Relaxed structures: GeSi7

In GeSi7, one Ge atom in 4 was replaced by P or As. All runs used one cell of 32 atoms, in which the atoms and the lattice relaxed.

P substituting for Ge in GeSi7 (Pmm2), 1 in 4, relaxed in PBEsol:
{"group": "Fmm2", "cell": {"a": 15.373, "b": 15.374, "c": 10.882}, "sites": [["Ge", "4a", 0, 0, 0.75], ["Ge", "8d", 0.2488, 0, 0.2517], ["P", "4a", 0, 0, 0.2498], ["Si", "8b", 0.25, 0.25, 0.2501], ["Si", "8c", 0, 0.1242, 0.3736], ["Si", "8c", 0, 0.128, 0.8759], ["Si", "8c", 0, 0.2488, 0.2483], ["Si", "8d", 0.1223, 0, 0.1238], ["Si", "8d", 0.126, 0, 0.6216], ["Si", "16e", 0.1235, 0.1263, 0.0012], ["Si", "16e", 0.1248, 0.2492, 0.6252], ["Si", "16e", 0.1253, 0.1246, 0.4988], ["Si", "16e", 0.2492, 0.1267, 0.8774]]}

As substituting for Ge in GeSi7 (Pmm2), 1 in 4, relaxed in PBEsol:
{"group": "Fmm2", "cell": {"a": 15.416, "b": 15.417, "c": 10.913}, "sites": [["As", "4a", 0, 0, 0.2499], ["Ge", "4a", 0, 0, 0.75], ["Ge", "8d", 0.25, 0, 0.2515], ["Si", "8b", 0.25, 0.25, 0.2501], ["Si", "8c", 0, 0.1273, 0.876], ["Si", "8c", 0, 0.1286, 0.3782], ["Si", "8c", 0, 0.25, 0.7484], ["Si", "8d", 0.1254, 0, 0.6214], ["Si", "8d", 0.1266, 0, 0.1193], ["Si", "16e", 0.1242, 0.1268, 0.9999], ["Si", "16e", 0.1251, 0.2496, 0.6257], ["Si", "16e", 0.1258, 0.1253, 0.5001], ["Si", "16e", 0.2496, 0.127, 0.8768]]}
